Relaxed structures from a DFT study of B on Hf's site in HfO2 (Pca21)

They can include metastable forms and reference structures, such as a clean host or a free molecule. Learned potentials proposed many of the starting structures, and made any amorphous part.

A periodic cell (1 B, 31 Hf and 64 O atoms, charge +2, net moment 1 μB), relaxed in HSE06:
96
Lattice="10.4923 0 0 5.2462 -10.0601 0 5.2462 0 -10.1175" pbc="T T T"
Hf 13.328 -6.069 -10.074
Hf 18.338 -6.132 -10.031
B 10.75 -9.055 -9.029
O 11.814 -10.05 -8.908
O 14.538 -9.847 -8.885
O 19.987 -9.71 -8.878
O 9.211 -4.771 -8.856
O 14.461 -4.796 -8.867
O 11.978 -0.106 -8.895
O 11.832 -5.241 -8.834
O 17.069 -5.162 -8.818
O 16.454 -7.808 -8.355
O 8.605 -7.157 -8.386
O 11.179 -2.836 -8.381
O 13.775 -7.156 -8.295
O 5.939 -2.821 -8.323
O 8.512 -2.071 -8.288
O 13.802 -2.087 -8.3
O 11.09 -8.013 -8.104
Hf 18.203 -8.833 -7.6
Hf 7.691 -3.781 -7.574
Hf 12.9 -3.807 -7.578
Hf 5.064 -1.198 -7.555
Hf 10.325 -1.161 -7.611
Hf 13.018 -8.861 -7.535
Hf 15.54 -6.171 -7.548
Hf 10.269 -6.135 -7.546
O 9.073 -9.855 -6.356
O 6.49 -0.185 -6.352
O 11.701 -0.153 -6.387
O 14.364 -9.847 -6.339
O 6.442 -5.189 -6.324
O 11.68 -5.184 -6.305
O 9.061 -4.836 -6.329
O 14.297 -4.81 -6.331
O 7.145 -7.864 -5.818
O 12.429 -7.882 -5.751
O 9.762 -7.184 -5.775
O 15.029 -7.16 -5.764
O 7.143 -2.839 -5.776
O 12.372 -2.832 -5.813
O 9.778 -2.169 -5.832
O 4.526 -2.148 -5.791
Hf 10.671 -8.879 -5.089
Hf 15.898 -8.88 -5.082
Hf 8.032 -6.208 -5.053
Hf 5.404 -3.822 -5.081
Hf 8.054 -1.161 -5.069
Hf 13.262 -1.164 -5.105
Hf 13.257 -6.175 -5.041
Hf 10.645 -3.818 -5.012
O 11.873 -0.171 -3.9
O 9.248 -9.871 -3.834
O 14.515 -9.856 -3.841
O 6.632 -5.202 -3.817
O 11.9 -5.207 -3.77
O 9.264 -4.863 -3.8
O 14.512 -4.799 -3.808
O 6.627 -0.205 -3.82
O 11.175 -7.89 -3.269
O 3.311 -2.173 -3.29
O 8.599 -2.206 -3.315
O 5.97 -7.903 -3.216
O 8.532 -7.211 -3.228
O 13.874 -7.196 -3.23
O 5.943 -2.874 -3.244
O 11.209 -2.86 -3.213
Hf 5.127 -6.145 -2.694
Hf 7.705 -9.011 -2.63
Hf 12.949 -8.901 -2.566
Hf 7.711 -3.821 -2.556
Hf 5.061 -1.176 -2.557
Hf 10.286 -6.226 -2.542
Hf 12.924 -3.835 -2.508
Hf 10.32 -1.103 -2.483
O 14.197 -9.988 -1.384
O 1.426 -0.383 -1.427
O 9.113 -9.823 -1.281
O 6.457 -5.335 -1.254
O 9.077 -4.8 -1.269
O 6.41 -0.189 -1.278
O 3.876 -5.165 -1.242
O 11.641 -5.226 -1.247
O 12.466 -7.852 -0.75
O 4.477 -2.233 -0.787
O 9.658 -7.214 -0.719
O 1.97 -2.956 -0.654
O 7.149 -2.879 -0.741
O 9.793 -2.151 -0.72
O 6.935 -8.021 -0.493
O 5.667 -8.246 -0.288
Hf 8.034 -1.163 -0.058
Hf 2.78 -1.14 -0.058
Hf 10.679 -8.873 -0.023
Hf 5.394 -3.881 -0.02
Hf 10.644 -3.808 -0.017

A periodic cell (1 B, 31 Hf and 64 O atoms, charge +1), relaxed in HSE06:
96
Lattice="10.4923 0 0 5.2462 -10.0601 0 5.2462 0 -10.1175" pbc="T T T"
Hf 13.272 -6.145 -10.087
Hf 18.343 -6.138 -10.023
B 10.764 -8.965 -9.157
O 11.824 -10.04 -8.939
O 14.54 -9.853 -8.877
O 19.983 -9.672 -8.912
O 9.219 -4.773 -8.853
O 14.462 -4.807 -8.853
O 11.973 -0.114 -8.892
O 11.837 -5.237 -8.831
O 17.072 -5.166 -8.81
O 16.459 -7.809 -8.361
O 8.602 -7.146 -8.368
O 11.189 -2.831 -8.375
O 13.775 -7.16 -8.279
O 5.94 -2.802 -8.325
O 8.518 -2.079 -8.275
O 13.81 -2.078 -8.309
O 11.101 -8.009 -8.091
Hf 12.994 -8.867 -7.551
Hf 18.212 -8.832 -7.617
Hf 15.536 -6.173 -7.552
Hf 7.685 -3.788 -7.569
Hf 12.916 -3.806 -7.582
Hf 10.328 -1.157 -7.607
Hf 5.07 -1.146 -7.598
Hf 10.281 -6.148 -7.549
O 9.082 -9.84 -6.362
O 6.492 -0.195 -6.355
O 11.715 -0.157 -6.384
O 14.362 -9.85 -6.344
O 6.432 -5.18 -6.317
O 11.688 -5.187 -6.302
O 9.061 -4.837 -6.326
O 14.295 -4.807 -6.319
O 7.152 -7.854 -5.837
O 9.773 -7.176 -5.755
O 15.029 -7.162 -5.764
O 7.151 -2.844 -5.769
O 12.382 -2.826 -5.809
O 9.789 -2.17 -5.825
O 4.534 -2.137 -5.81
O 12.435 -7.894 -5.731
Hf 10.667 -8.881 -5.078
Hf 15.91 -8.881 -5.089
Hf 5.398 -3.809 -5.073
Hf 8.058 -1.16 -5.069
Hf 13.276 -1.15 -5.093
Hf 8.03 -6.21 -5.046
Hf 13.266 -6.185 -5.032
Hf 10.653 -3.824 -5.013
O 11.876 -0.156 -3.884
O 9.248 -9.868 -3.819
O 14.518 -9.853 -3.847
O 6.638 -5.203 -3.804
O 11.906 -5.213 -3.764
O 9.268 -4.857 -3.794
O 14.525 -4.814 -3.793
O 6.633 -0.207 -3.82
O 5.963 -7.887 -3.259
O 11.174 -7.893 -3.254
O 3.316 -2.192 -3.301
O 8.602 -2.213 -3.32
O 8.527 -7.212 -3.224
O 13.871 -7.201 -3.214
O 5.942 -2.862 -3.247
O 11.213 -2.867 -3.213
Hf 5.129 -6.157 -2.669
Hf 12.948 -8.905 -2.564
Hf 5.052 -1.166 -2.554
Hf 7.649 -8.976 -2.536
Hf 10.272 -6.229 -2.534
Hf 7.703 -3.827 -2.547
Hf 12.928 -3.841 -2.491
Hf 10.317 -1.111 -2.486
O 14.181 -10.02 -1.401
O 1.426 -0.445 -1.425
O 9.114 -9.841 -1.269
O 6.428 -5.298 -1.25
O 9.043 -4.831 -1.26
O 6.402 -0.185 -1.275
O 3.853 -5.161 -1.235
O 11.63 -5.237 -1.239
O 4.468 -2.244 -0.793
O 12.488 -7.865 -0.737
O 9.682 -7.221 -0.717
O 7.144 -2.864 -0.743
O 9.784 -2.177 -0.727
O 7.024 -7.968 -0.596
O 1.972 -2.978 -0.637
O 5.614 -8.223 -0.34
Hf 8.033 -1.16 -0.059
Hf 10.669 -8.879 -0.021
Hf 5.39 -3.873 -0.013
Hf 10.628 -3.829 -0.002
Hf 2.768 -1.143 -0.047

A periodic cell (1 B, 31 Hf and 64 O atoms, net moment 1 μB), relaxed in HSE06:
96
Lattice="10.4923 0 0 5.2462 -10.0601 0 5.2462 0 -10.1175" pbc="T T T"
Hf 18.535 -6.233 -10.058
Hf 13.375 -6.115 -10.096
Hf 10.69 -3.861 -10.116
Hf 15.937 -3.859 -10.102
Hf 13.314 -1.137 -10.109
B 11.077 -7.719 -10.001
O 14.48 -9.853 -8.884
O 11.834 -0.21 -8.878
O 19.651 -9.946 -8.784
O 11.908 -5.216 -8.838
O 17.166 -5.24 -8.834
O 14.547 -4.868 -8.842
O 9.282 -4.82 -8.831
O 6.654 -0.337 -8.822
O 11.182 -7.824 -8.615
O 16.443 -7.897 -8.314
O 13.821 -7.191 -8.296
O 5.92 -2.89 -8.271
O 11.161 -2.871 -8.304
O 13.794 -2.249 -8.305
O 8.519 -2.122 -8.294
O 8.562 -7.175 -8.245
Hf 12.965 -8.874 -7.616
Hf 18.208 -8.927 -7.619
Hf 10.282 -6.165 -7.55
Hf 15.587 -6.224 -7.555
Hf 7.679 -3.839 -7.572
Hf 4.965 -1.18 -7.603
Hf 10.308 -1.163 -7.613
Hf 12.916 -3.868 -7.544
O 14.322 -9.846 -6.363
O 6.451 -0.171 -6.4
O 9.071 -9.872 -6.28
O 6.446 -5.219 -6.304
O 11.666 -5.208 -6.289
O 9.061 -4.854 -6.31
O 14.303 -4.862 -6.306
O 11.705 -0.204 -6.341
O 12.364 -7.854 -5.892
O 7.157 -7.897 -5.777
O 9.781 -7.222 -5.791
O 15.019 -7.205 -5.753
O 7.154 -2.86 -5.768
O 12.394 -2.867 -5.752
O 4.514 -2.173 -5.76
O 9.785 -2.168 -5.811
Hf 10.65 -8.911 -5.062
Hf 15.92 -8.896 -5.068
Hf 5.408 -3.849 -5.053
Hf 8.061 -1.18 -5.075
Hf 8.031 -6.235 -5.034
Hf 13.274 -6.216 -5.034
Hf 10.646 -3.827 -5.005
Hf 13.271 -1.182 -5.03
O 9.262 -9.876 -3.78
O 14.524 -9.868 -3.839
O 6.647 -5.227 -3.782
O 11.908 -5.224 -3.777
O 9.281 -4.878 -3.786
O 14.53 -4.847 -3.784
O 6.649 -0.205 -3.837
O 11.889 -0.17 -3.806
O 11.212 -7.887 -3.292
O 8.608 -2.205 -3.311
O 5.958 -7.896 -3.234
O 8.559 -7.223 -3.208
O 13.845 -7.204 -3.204
O 5.956 -2.868 -3.249
O 11.205 -2.867 -3.205
O 3.322 -2.18 -3.224
Hf 7.649 -8.94 -2.493
Hf 12.965 -8.928 -2.533
Hf 5.116 -6.195 -2.543
Hf 10.33 -6.224 -2.532
Hf 12.947 -3.884 -2.499
Hf 7.715 -3.834 -2.528
Hf 5.085 -1.17 -2.543
Hf 10.324 -1.129 -2.444
O 14.212 -10.021 -1.379
O 9.123 -9.83 -1.268
O 6.507 -5.233 -1.257
O 9.123 -4.81 -1.264
O 1.381 -0.343 -1.302
O 6.424 -0.175 -1.286
O 11.715 -5.267 -1.248
O 3.867 -4.933 -1.248
O 12.456 -7.903 -0.71
O 9.752 -7.207 -0.722
O 1.973 -2.958 -0.66
O 7.167 -2.861 -0.73
O 4.546 -2.191 -0.744
O 9.813 -2.192 -0.69
O 7.033 -7.852 -0.585
O 4.749 -7.212 -0.536
Hf 2.822 -1.195 -0.081
Hf 10.667 -8.895 -0.011

A periodic cell (1 B, 31 Hf and 64 O atoms, charge -1), relaxed in HSE06:
96
Lattice="10.4923 0 0 5.2462 -10.0601 0 5.2462 0 -10.1175" pbc="T T T"
Hf 18.535 -6.24 -10.051
Hf 13.364 -6.137 -10.08
Hf 15.936 -3.859 -10.097
Hf 10.677 -3.844 -10.108
Hf 13.317 -1.14 -10.101
B 11.058 -7.73 -10.006
O 14.499 -9.876 -8.87
O 11.831 -0.221 -8.883
O 19.633 -9.924 -8.796
O 11.929 -5.202 -8.835
O 17.171 -5.248 -8.833
O 14.557 -4.885 -8.836
O 9.302 -4.845 -8.833
O 6.688 -0.286 -8.771
O 11.165 -7.786 -8.62
O 16.447 -7.902 -8.317
O 13.823 -7.227 -8.316
O 5.945 -2.887 -8.288
O 11.203 -2.868 -8.309
O 8.596 -2.205 -8.297
O 13.846 -2.246 -8.329
O 8.557 -7.172 -8.234
Hf 5.067 -1.116 -7.66
Hf 12.922 -8.946 -7.647
Hf 18.209 -8.935 -7.627
Hf 15.575 -6.245 -7.552
Hf 7.687 -3.845 -7.574
Hf 12.943 -3.847 -7.553
Hf 10.306 -1.184 -7.614
Hf 10.294 -6.167 -7.541
O 14.311 -9.871 -6.365
O 11.717 -0.208 -6.36
O 9.093 -9.855 -6.292
O 6.434 -5.225 -6.3
O 11.669 -5.201 -6.289
O 9.059 -4.851 -6.304
O 14.299 -4.872 -6.305
O 6.438 -0.164 -6.315
O 12.343 -7.848 -5.894
O 7.151 -7.896 -5.776
O 9.777 -7.211 -5.778
O 15.011 -7.217 -5.755
O 7.159 -2.865 -5.769
O 12.402 -2.862 -5.761
O 4.533 -2.176 -5.797
O 9.794 -2.167 -5.788
Hf 15.919 -8.913 -5.083
Hf 5.399 -3.841 -5.06
Hf 8.047 -1.179 -5.061
Hf 13.301 -1.182 -5.062
Hf 10.649 -8.903 -5.043
Hf 8.025 -6.238 -5.033
Hf 13.264 -6.23 -5.04
Hf 10.651 -3.829 -5.005
O 11.895 -0.172 -3.854
O 9.26 -9.886 -3.769
O 14.524 -9.869 -3.839
O 6.648 -5.229 -3.776
O 11.911 -5.225 -3.773
O 9.28 -4.875 -3.782
O 14.534 -4.855 -3.784
O 6.652 -0.203 -3.8
O 11.21 -7.881 -3.275
O 3.325 -2.199 -3.259
O 8.594 -2.217 -3.307
O 5.948 -7.902 -3.245
O 8.554 -7.228 -3.212
O 13.837 -7.209 -3.205
O 5.946 -2.864 -3.249
O 11.202 -2.876 -3.206
Hf 7.635 -8.961 -2.506
Hf 12.959 -8.928 -2.52
Hf 5.11 -6.201 -2.546
Hf 10.318 -6.222 -2.526
Hf 12.946 -3.877 -2.491
Hf 7.701 -3.841 -2.522
Hf 5.06 -1.184 -2.509
Hf 10.324 -1.135 -2.46
O 14.206 -10.031 -1.381
O 1.375 -0.365 -1.374
O 9.102 -4.82 -1.255
O 6.405 -0.166 -1.276
O 9.089 -9.826 -1.244
O 11.703 -5.264 -1.244
O 6.481 -5.231 -1.249
O 3.851 -4.939 -1.248
O 12.453 -7.907 -0.7
O 9.754 -7.209 -0.724
O 1.962 -2.947 -0.658
O 7.155 -2.853 -0.738
O 4.519 -2.19 -0.737
O 9.811 -2.2 -0.703
O 7.015 -7.858 -0.597
O 4.728 -7.234 -0.553
Hf 10.648 -8.906 -0.003
Hf 2.73 -1.145 -0.006

A periodic cell (1 B, 31 Hf and 64 O atoms, net moment 1 μB), relaxed in HSE06:
96
Lattice="10.4923 0 0 5.2462 -10.0601 0 5.2462 0 -10.1175" pbc="T T T"
Hf 18.532 -6.252 -10.064
Hf 13.358 -6.127 -10.085
B 11.066 -7.724 -10.019
O 14.511 -9.88 -8.865
O 11.876 -0.188 -8.875
O 19.67 -10.006 -8.807
O 17.163 -5.266 -8.843
O 11.919 -5.199 -8.835
O 9.298 -4.868 -8.831
O 14.527 -4.828 -8.838
O 6.699 -0.302 -8.748
O 11.154 -7.809 -8.63
O 16.422 -7.893 -8.297
O 8.57 -7.219 -8.257
O 13.814 -7.208 -8.318
O 5.94 -2.928 -8.283
O 11.221 -2.846 -8.341
O 8.601 -2.22 -8.303
O 13.833 -2.091 -8.285
Hf 12.932 -8.934 -7.64
Hf 18.143 -8.887 -7.564
Hf 15.553 -6.216 -7.556
Hf 7.702 -3.87 -7.579
Hf 12.931 -3.822 -7.558
Hf 5.174 -1.2 -7.585
Hf 10.304 -1.185 -7.608
Hf 10.308 -6.179 -7.541
O 14.303 -9.869 -6.352
O 9.091 -9.858 -6.326
O 6.44 -5.23 -6.304
O 11.68 -5.17 -6.313
O 9.066 -4.861 -6.308
O 14.297 -4.854 -6.309
O 6.455 -0.159 -6.287
O 11.688 -0.193 -6.343
O 12.331 -7.829 -5.912
O 7.138 -7.897 -5.772
O 9.773 -7.211 -5.783
O 15.008 -7.208 -5.759
O 7.152 -2.857 -5.791
O 12.399 -2.843 -5.776
O 4.551 -2.176 -5.775
O 9.79 -2.17 -5.793
Hf 15.89 -8.91 -5.058
Hf 5.404 -3.859 -5.051
Hf 13.295 -1.166 -5.071
Hf 10.645 -8.898 -5.04
Hf 8.031 -6.233 -5.031
Hf 13.265 -6.223 -5.046
Hf 10.655 -3.825 -5.004
Hf 8.05 -1.185 -5.046
O 9.254 -9.883 -3.783
O 14.521 -9.879 -3.814
O 6.645 -5.238 -3.783
O 11.907 -5.223 -3.786
O 9.276 -4.877 -3.791
O 14.531 -4.858 -3.783
O 6.648 -0.205 -3.791
O 11.892 -0.174 -3.848
O 11.21 -7.888 -3.274
O 5.953 -2.872 -3.252
O 3.322 -2.197 -3.271
O 8.593 -2.22 -3.296
O 5.947 -7.905 -3.241
O 8.557 -7.231 -3.217
O 13.834 -7.217 -3.216
O 11.2 -2.876 -3.204
Hf 7.634 -8.964 -2.503
Hf 12.956 -8.929 -2.52
Hf 5.106 -6.209 -2.547
Hf 10.318 -6.227 -2.53
Hf 7.705 -3.862 -2.54
Hf 12.949 -3.876 -2.5
Hf 5.05 -1.192 -2.527
Hf 10.331 -1.142 -2.444
O 14.2 -10.028 -1.351
O 1.374 -0.363 -1.359
O 11.713 -5.273 -1.257
O 6.48 -5.238 -1.257
O 9.11 -4.826 -1.267
O 6.404 -0.197 -1.269
O 9.098 -9.828 -1.246
O 3.85 -4.943 -1.248
O 12.446 -7.917 -0.704
O 9.759 -7.203 -0.715
O 1.958 -2.947 -0.662
O 7.15 -2.887 -0.747
O 4.518 -2.2 -0.748
O 9.788 -2.216 -0.7
O 7.026 -7.851 -0.603
O 4.728 -7.238 -0.563
Hf 8.008 -1.192 -0.058
Hf 10.651 -8.904 -0.002
Hf 5.41 -3.867 -0.001
Hf 10.695 -3.875 -0.007
Hf 2.742 -1.151 -0.01

A periodic cell (32 Hf and 64 O atoms), relaxed in DD-RSH-CAM:
96
Lattice="10.4923 0 0 5.2462 -10.0601 0 5.2462 0 -10.1175" pbc="T T T"
Hf 10.663 -8.883 -10.103
Hf 15.909 -8.884 -10.103
Hf 13.287 -6.207 -10.103
Hf 18.533 -6.207 -10.103
Hf 10.663 -3.853 -10.103
Hf 15.909 -3.853 -10.103
Hf 8.041 -1.177 -10.103
Hf 13.287 -1.177 -10.103
O 14.531 -9.88 -8.847
O 19.778 -9.88 -8.847
O 11.909 -5.21 -8.848
O 17.155 -5.21 -8.848
O 9.285 -4.85 -8.847
O 14.531 -4.85 -8.847
O 6.662 -0.18 -8.848
O 11.908 -0.18 -8.848
O 11.204 -7.882 -8.31
O 16.45 -7.882 -8.31
O 8.581 -7.208 -8.31
O 13.828 -7.208 -8.31
O 5.958 -2.852 -8.31
O 11.204 -2.852 -8.31
O 8.581 -2.178 -8.31
O 13.828 -2.178 -8.31
Hf 12.944 -8.883 -7.574
Hf 18.19 -8.883 -7.574
Hf 10.322 -6.206 -7.574
Hf 15.568 -6.206 -7.574
Hf 7.698 -3.853 -7.574
Hf 12.944 -3.853 -7.574
Hf 5.076 -1.177 -7.574
Hf 10.322 -1.177 -7.574
O 9.076 -9.88 -6.318
O 14.322 -9.88 -6.318
O 6.453 -5.21 -6.318
O 11.7 -5.21 -6.318
O 9.076 -4.85 -6.318
O 14.322 -4.85 -6.318
O 6.453 -0.18 -6.318
O 11.699 -0.18 -6.318
O 7.157 -7.882 -5.78
O 12.403 -7.882 -5.78
O 9.781 -7.208 -5.781
O 15.027 -7.208 -5.781
O 7.157 -2.853 -5.78
O 12.403 -2.853 -5.78
O 4.534 -2.177 -5.781
O 9.781 -2.177 -5.781
Hf 10.663 -8.883 -5.044
Hf 15.909 -8.883 -5.044
Hf 8.041 -6.207 -5.044
Hf 13.287 -6.207 -5.044
Hf 5.417 -3.853 -5.044
Hf 10.663 -3.853 -5.044
Hf 8.041 -1.177 -5.044
Hf 13.287 -1.177 -5.044
O 9.285 -9.88 -3.788
O 14.531 -9.88 -3.788
O 6.662 -5.21 -3.789
O 11.908 -5.21 -3.789
O 9.285 -4.85 -3.788
O 14.531 -4.85 -3.788
O 6.662 -0.18 -3.789
O 11.909 -0.18 -3.789
O 5.958 -7.882 -3.251
O 11.204 -7.882 -3.251
O 8.581 -7.209 -3.251
O 13.828 -7.209 -3.251
O 5.958 -2.852 -3.251
O 11.204 -2.852 -3.251
O 3.335 -2.178 -3.251
O 8.582 -2.178 -3.251
Hf 7.698 -8.883 -2.515
Hf 12.944 -8.883 -2.515
Hf 5.075 -6.206 -2.515
Hf 10.322 -6.206 -2.515
Hf 7.698 -3.853 -2.515
Hf 12.944 -3.853 -2.515
Hf 5.076 -1.177 -2.515
Hf 10.322 -1.177 -2.515
O 9.076 -9.88 -1.259
O 14.322 -9.88 -1.259
O 6.453 -5.21 -1.259
O 11.699 -5.21 -1.259
O 3.83 -4.85 -1.259
O 9.076 -4.85 -1.259
O 1.207 -0.18 -1.259
O 6.453 -0.18 -1.259
O 7.157 -7.883 -0.721
O 12.403 -7.882 -0.721
O 4.534 -7.208 -0.722
O 9.781 -7.208 -0.722
O 1.911 -2.853 -0.721
O 7.157 -2.853 -0.721
O 4.534 -2.177 -0.722
O 9.781 -2.177 -0.722

A periodic cell (1 B, 31 Hf and 64 O atoms, charge +3), relaxed in DD-RSH-CAM:
96
Lattice="10.4923 0 0 5.2462 -10.0601 0 5.2462 0 -10.1175" pbc="T T T"
Hf 15.935 -8.843 -10.084
Hf 10.671 -3.886 -10.11
Hf 8.128 -1.278 -10.105
Hf 18.336 -6.157 -10.007
Hf 13.329 -6.081 -10.04
O 11.122 -8.175 -9.868
B 11.019 -9.894 -9.84
O 15.034 -0.099 -9.248
O 14.658 -9.9 -8.854
O 6.797 -0.141 -8.885
O 11.88 -5.187 -8.809
O 17.104 -5.151 -8.8
O 9.233 -4.806 -8.843
O 14.505 -4.804 -8.84
O 12.097 -0.031 -8.822
O 11.302 -7.836 -8.529
O 16.505 -7.732 -8.373
O 8.689 -7.249 -8.446
O 5.984 -2.803 -8.373
O 11.229 -2.786 -8.399
O 13.883 -7.184 -8.312
O 8.626 -2.147 -8.302
O 13.84 -2.138 -8.293
Hf 13.071 -8.875 -7.579
Hf 10.268 -6.089 -7.553
Hf 7.681 -3.783 -7.56
Hf 18.154 -8.723 -7.483
Hf 15.539 -6.139 -7.518
Hf 12.916 -3.779 -7.545
Hf 5.103 -1.216 -7.544
Hf 10.389 -1.168 -7.533
O 9.07 -9.854 -6.459
O 6.474 -0.12 -6.368
O 14.34 -9.842 -6.326
O 6.433 -5.15 -6.292
O 11.639 -5.133 -6.29
O 9.048 -4.828 -6.329
O 14.271 -4.819 -6.305
O 11.678 -0.095 -6.255
O 12.309 -7.779 -5.967
O 9.68 -7.222 -5.891
O 7.071 -7.799 -5.759
O 14.981 -7.179 -5.761
O 7.086 -2.776 -5.837
O 12.333 -2.762 -5.82
O 9.744 -2.162 -5.823
O 4.476 -2.13 -5.769
Hf 10.634 -8.86 -5.113
Hf 5.384 -3.781 -5.051
Hf 8.02 -1.143 -5.074
Hf 13.245 -1.123 -5.053
Hf 15.848 -8.841 -4.983
Hf 8.021 -6.153 -5.035
Hf 13.217 -6.184 -5.048
Hf 10.634 -3.79 -4.994
O 14.481 -9.868 -3.839
O 9.224 -9.825 -3.846
O 6.627 -5.17 -3.792
O 11.897 -5.184 -3.768
O 9.268 -4.875 -3.794
O 14.495 -4.785 -3.802
O 6.6 -0.172 -3.829
O 11.873 -0.156 -3.684
O 11.186 -7.826 -3.377
O 8.595 -2.223 -3.366
O 8.522 -7.219 -3.26
O 13.861 -7.213 -3.281
O 5.954 -2.833 -3.263
O 3.302 -2.168 -3.294
O 11.211 -2.839 -3.23
O 5.928 -7.865 -3.142
Hf 5.094 -6.096 -2.673
Hf 12.894 -8.885 -2.562
Hf 5.029 -1.155 -2.563
Hf 7.676 -8.882 -2.514
Hf 10.291 -6.215 -2.528
Hf 7.704 -3.807 -2.513
Hf 12.918 -3.838 -2.517
Hf 10.224 -1.144 -2.496
O 8.818 -0.008 -1.444
O 8.946 -9.952 -1.289
O 9.056 -4.856 -1.263
O 6.426 -5.302 -1.239
O 3.832 -5.183 -1.235
O 11.628 -5.209 -1.233
O 6.298 -0.142 -1.248
O 0.997 -0.199 -1.008
O 12.44 -7.826 -0.792
O 9.644 -7.28 -0.787
O 4.491 -2.302 -0.827
O 9.698 -2.271 -0.828
O 1.921 -2.896 -0.719
O 7.129 -2.872 -0.747
O 7.096 -7.916 -0.432
Hf 10.623 -3.816 -0.013
Hf 8.037 -1.181 -0.004

A periodic cell (1 B, 31 Hf and 64 O atoms, charge +2, net moment 1 μB), relaxed in DD-RSH-CAM:
96
Lattice="10.4923 0 0 5.2462 -10.0601 0 5.2462 0 -10.1175" pbc="T T T"
Hf 13.329 -6.072 -10.062
Hf 18.328 -6.131 -10.023
B 10.773 -9.055 -9.012
O 11.843 -10.035 -8.901
O 14.555 -9.861 -8.874
O 20.017 -9.709 -8.865
O 9.218 -4.779 -8.855
O 14.471 -4.804 -8.86
O 12 -0.088 -8.895
O 11.842 -5.228 -8.829
O 17.075 -5.146 -8.812
O 16.467 -7.791 -8.371
O 8.61 -7.163 -8.398
O 11.193 -2.822 -8.394
O 13.786 -7.16 -8.302
O 5.952 -2.802 -8.335
O 8.524 -2.087 -8.302
O 13.814 -2.095 -8.317
O 11.105 -8.001 -8.114
Hf 18.205 -8.824 -7.592
Hf 7.692 -3.78 -7.567
Hf 12.902 -3.801 -7.57
Hf 10.322 -1.166 -7.599
Hf 13.024 -8.853 -7.524
Hf 15.544 -6.173 -7.541
Hf 10.263 -6.138 -7.543
Hf 5.066 -1.196 -7.549
O 9.059 -9.867 -6.352
O 11.687 -0.14 -6.384
O 14.349 -9.862 -6.329
O 6.429 -5.175 -6.318
O 11.667 -5.172 -6.302
O 9.047 -4.851 -6.327
O 14.283 -4.821 -6.329
O 6.478 -0.173 -6.345
O 12.415 -7.87 -5.759
O 7.13 -7.85 -5.83
O 9.746 -7.198 -5.792
O 15.012 -7.175 -5.779
O 7.129 -2.824 -5.793
O 12.356 -2.819 -5.825
O 4.511 -2.161 -5.806
O 9.763 -2.184 -5.843
Hf 10.665 -8.876 -5.079
Hf 15.895 -8.877 -5.073
Hf 5.402 -3.817 -5.074
Hf 8.05 -1.166 -5.055
Hf 13.26 -1.167 -5.101
Hf 8.028 -6.213 -5.044
Hf 13.253 -6.179 -5.032
Hf 10.639 -3.819 -5.006
O 11.886 -0.157 -3.901
O 9.256 -9.885 -3.829
O 14.524 -9.868 -3.836
O 6.639 -5.194 -3.811
O 11.906 -5.198 -3.767
O 9.273 -4.876 -3.795
O 14.521 -4.81 -3.81
O 6.638 -0.191 -3.816
O 11.185 -7.876 -3.281
O 5.954 -2.864 -3.259
O 3.321 -2.184 -3.304
O 8.61 -2.221 -3.326
O 5.982 -7.89 -3.222
O 8.544 -7.225 -3.242
O 13.886 -7.208 -3.24
O 11.219 -2.849 -3.229
Hf 5.128 -6.14 -2.692
Hf 7.708 -9.012 -2.623
Hf 12.947 -8.899 -2.556
Hf 5.068 -1.179 -2.55
Hf 10.283 -6.231 -2.527
Hf 7.71 -3.824 -2.549
Hf 12.924 -3.833 -2.502
Hf 10.319 -1.108 -2.473
O 14.179 -10.009 -1.386
O 1.422 -0.383 -1.427
O 9.104 -9.838 -1.278
O 9.063 -4.811 -1.263
O 6.395 -0.176 -1.272
O 6.444 -5.326 -1.245
O 3.862 -5.177 -1.242
O 11.629 -5.214 -1.24
O 12.457 -7.841 -0.762
O 7.135 -2.869 -0.756
O 4.466 -2.247 -0.803
O 9.647 -7.224 -0.725
O 1.958 -2.946 -0.668
O 9.776 -2.168 -0.736
O 6.949 -8.008 -0.506
O 5.697 -8.267 -0.301
Hf 8.023 -1.171 -0.057
Hf 2.78 -1.143 -0.053
Hf 10.673 -8.872 -0.01
Hf 5.387 -3.879 -0.01
Hf 10.642 -3.803 -0.006
